Relaxed structures: SiS

In SiS, a fraction x of the Si atoms was replaced by Ge. Every composition used one cell of 8 atoms with 4 of these sites, and the atoms and the lattice relaxed.

SiS (Cmc21), relaxed in r2SCAN+D3(BJ):
{"group": "Cmc2_1", "cell": {"a": 3.311, "b": 13.576, "c": 3.929}, "sites": [["S", "4a", 0, 0.3506, 0.011], ["Si", "4a", 0, 0.0483, 0.5043]]}

SiS (Cmc21), relaxed in HSE06+D3(BJ):
{"group": "Cmc2_1", "cell": {"a": 3.289, "b": 13.31, "c": 3.894}, "sites": [["S", "4a", 0, 0.3478, 0.489], ["Si", "4a", 0, 0.0493, 0.9957]]}

Si3GeS4 (Cm), relaxed in r2SCAN+D3(BJ):
{"group": "Cm", "cell": {"a": 6.678, "b": 7.956, "c": 6.986, "beta": 103.82}, "sites": [["Ge", "2a", 0.268, 0.5, 0.0882], ["S", "2a", 0.0669, 0.5, 0.3039], ["S", "2a", 0.0773, 0, 0.3036], ["S", "4b", 0.4212, 0.2503, 0.7001], ["Si", "2a", 0.2719, 0, 0.1023], ["Si", "4b", 0.2214, 0.2436, 0.9009]]}

Si3GeS4 (Cm), relaxed in HSE06+D3(BJ):
{"group": "Cm", "cell": {"a": 6.64, "b": 7.879, "c": 6.853, "beta": 104.02}, "sites": [["Ge", "2a", 0.2238, 0.5, 0.909], ["S", "2a", 0.4133, 0, 0.6907], ["S", "2a", 0.4243, 0.5, 0.6902], ["S", "4b", 0.0726, 0.2505, 0.3057], ["Si", "2a", 0.22, 0, 0.8963], ["Si", "4b", 0.2714, 0.2439, 0.1012]]}

SiGeS2 (Cm), relaxed in r2SCAN+D3(BJ):
{"group": "Cm", "cell": {"a": 13.546, "b": 3.365, "c": 4.027, "beta": 90.01}, "sites": [["Ge", "2a", 0.0471, 0, 0.508], ["S", "2a", 0.1547, 0.5, 0.5073], ["S", "2a", 0.3491, 0, 0.0073], ["Si", "2a", 0.4491, 0.5, 0.0079]]}

SiGeS2 (Cm), relaxed in HSE06+D3(BJ):
{"group": "Cm", "cell": {"a": 13.27, "b": 3.349, "c": 3.988, "beta": 90.02}, "sites": [["Ge", "2a", 0.0482, 0, 0.5082], ["S", "2a", 0.1577, 0.5, 0.5073], ["S", "2a", 0.3462, 0, 0.0071], ["Si", "2a", 0.4479, 0.5, 0.008]]}

SiGe3S4 (Cm), relaxed in HSE06+D3(BJ):
{"group": "Cm", "cell": {"a": 6.765, "b": 8.08, "c": 6.838, "beta": 104.32}, "sites": [["Ge", "2a", 0.4726, 0, 0.9044], ["Ge", "4b", 0.021, 0.2428, 0.0993], ["S", "2a", 0.1624, 0, 0.6873], ["S", "2a", 0.1735, 0.5, 0.6868], ["S", "4b", 0.3254, 0.2495, 0.3168], ["Si", "2a", 0.4682, 0.5, 0.8892]]}

GeS (Cmcm), relaxed in r2SCAN+D3(BJ):
{"group": "Cmcm", "cell": {"a": 3.426, "b": 13.511, "c": 4.143}, "sites": [["Ge", "4c", 0, 0.0501, 0.75], ["S", "4c", 0, 0.3434, 0.25]]}

GeS (Cmcm), relaxed in rVV10:
{"group": "Cmcm", "cell": {"a": 3.501, "b": 13.213, "c": 4.287}, "sites": [["Ge", "4c", 0, 0.0527, 0.25], ["S", "4c", 0, 0.3362, 0.75]]}

GeS (Cmcm), relaxed in HSE06+D3(BJ):
{"group": "Cmcm", "cell": {"a": 3.414, "b": 13.215, "c": 4.093}, "sites": [["Ge", "4c", 0, 0.0514, 0.25], ["S", "4c", 0, 0.3403, 0.75]]}
